Relaxed structures: DyAu2Al2

Films of DyAu2Al2 with (100) faces were cut to different thicknesses. Each has the bulk's composition, and bare surfaces. The in-plane lattice was held at the bulk's, and all atoms relaxed.

DyAu2Al2 (P4/nmm), spin-polarized, relaxed in r2SCAN (VASP):
{"group": "P4/nmm", "origin": 2, "cell": {"a": 4.343, "c": 10.466}, "sites": [["Al", "2b", 0.25, 0.75, 0.5], ["Al", "2c", 0.25, 0.25, 0.1305], ["Au", "2a", 0.25, 0.75, 0], ["Au", "2c", 0.25, 0.25, 0.3669], ["Dy", "2c", 0.25, 0.25, 0.7497]]}

The (100) surface of DyAu2Al2 (P4/nmm), 4.3 Å film, spin-polarized, relaxed in PBEsol (our DFT code):
10
Lattice="4.3101 0 0 0 10.4378 0 0 0 15.1504" pbc="T T F"
Al 0 1.133 6.136
Au 2.155 10.391 6.184
Dy 0 8.411 6.748
Al 2.155 4.814 6.806
Au 0 3.483 6.977
Au 2.155 6.955 8.173
Al 0 5.623 8.344
Dy 2.155 2.027 8.402
Au 0 0.047 8.967
Al 2.155 9.305 9.015
